Relaxed structures: Au2Cu3

Hydrostatic pressure was applied to Au2Cu3. The atoms and the lattice relaxed at each pressure.

Au2Cu3 (I4/mmm), relaxed in OFR2 (VASP):
{"group": "I4/mmm", "cell": {"a": 3.063, "c": 14.603}, "sites": [["Au", "4e", 0, 0, 0.3962], ["Cu", "2a", 0, 0, 0], ["Cu", "4e", 0, 0, 0.208]]}

Au2Cu3 (I4/mmm), relaxed in HSE06 (our DFT code):
{"group": "I4/mmm", "cell": {"a": 3.096, "c": 14.853}, "sites": [["Au", "4e", 0, 0, 0.3962], ["Cu", "2a", 0, 0, 0], ["Cu", "4e", 0, 0, 0.2072]]}

Au2Cu3 (I4/mmm), at 3 GPa, relaxed in r2SCAN (our DFT code):
{"group": "I4/mmm", "cell": {"a": 3.055, "c": 14.634}, "sites": [["Au", "4e", 0, 0, 0.396], ["Cu", "2a", 0, 0, 0], ["Cu", "4e", 0, 0, 0.2083]]}

Au2Cu3 (I4/mmm), at 3 GPa, relaxed in PBEsol (our DFT code):
{"group": "I4/mmm", "cell": {"a": 3.032, "c": 14.572}, "sites": [["Au", "4e", 0, 0, 0.3962], ["Cu", "2a", 0, 0, 0], ["Cu", "4e", 0, 0, 0.2081]]}

Au2Cu3 (I4/mmm), at 3 GPa, relaxed in OFR2 (VASP):
{"group": "I4/mmm", "cell": {"a": 3.042, "c": 14.547}, "sites": [["Au", "4e", 0, 0, 0.3962], ["Cu", "2a", 0, 0, 0], ["Cu", "4e", 0, 0, 0.2081]]}

Au2Cu3 (I4/mmm), at 3 GPa, relaxed in HSE06 (our DFT code):
{"group": "I4/mmm", "cell": {"a": 3.072, "c": 14.779}, "sites": [["Au", "4e", 0, 0, 0.3963], ["Cu", "2a", 0, 0, 0], ["Cu", "4e", 0, 0, 0.2074]]}

Au2Cu3 (I4/mmm), at 6 GPa, relaxed in r2SCAN (our DFT code):
{"group": "I4/mmm", "cell": {"a": 3.035, "c": 14.583}, "sites": [["Au", "4e", 0, 0, 0.3961], ["Cu", "2a", 0, 0, 0], ["Cu", "4e", 0, 0, 0.2083]]}

Au2Cu3 (I4/mmm), at 6 GPa, relaxed in PBEsol (our DFT code):
{"group": "I4/mmm", "cell": {"a": 3.013, "c": 14.522}, "sites": [["Au", "4e", 0, 0, 0.3963], ["Cu", "2a", 0, 0, 0], ["Cu", "4e", 0, 0, 0.2082]]}

Au2Cu3 (I4/mmm), at 6 GPa, relaxed in OFR2 (VASP):
{"group": "I4/mmm", "cell": {"a": 3.022, "c": 14.499}, "sites": [["Au", "4e", 0, 0, 0.3962], ["Cu", "2a", 0, 0, 0], ["Cu", "4e", 0, 0, 0.2082]]}

Au2Cu3 (I4/mmm), at 6 GPa, relaxed in HSE06 (our DFT code):
{"group": "I4/mmm", "cell": {"a": 3.049, "c": 14.717}, "sites": [["Au", "4e", 0, 0, 0.3963], ["Cu", "2a", 0, 0, 0], ["Cu", "4e", 0, 0, 0.2075]]}

Au2Cu3 (I4/mmm), at 12 GPa, relaxed in r2SCAN (our DFT code):
{"group": "I4/mmm", "cell": {"a": 3.0, "c": 14.486}, "sites": [["Au", "4e", 0, 0, 0.3961], ["Cu", "2a", 0, 0, 0], ["Cu", "4e", 0, 0, 0.2085]]}

Au2Cu3 (I4/mmm), at 12 GPa, relaxed in PBEsol (our DFT code):
{"group": "I4/mmm", "cell": {"a": 2.981, "c": 14.432}, "sites": [["Au", "4e", 0, 0, 0.3963], ["Cu", "2a", 0, 0, 0], ["Cu", "4e", 0, 0, 0.2083]]}

Au2Cu3 (I4/mmm), at 12 GPa, relaxed in OFR2 (VASP):
{"group": "I4/mmm", "cell": {"a": 2.987, "c": 14.415}, "sites": [["Au", "4e", 0, 0, 0.3962], ["Cu", "2a", 0, 0, 0], ["Cu", "4e", 0, 0, 0.2083]]}

Au2Cu3 (I4/mmm), at 12 GPa, relaxed in HSE06 (our DFT code):
{"group": "I4/mmm", "cell": {"a": 3.009, "c": 14.624}, "sites": [["Au", "4e", 0, 0, 0.3964], ["Cu", "2a", 0, 0, 0], ["Cu", "4e", 0, 0, 0.2078]]}
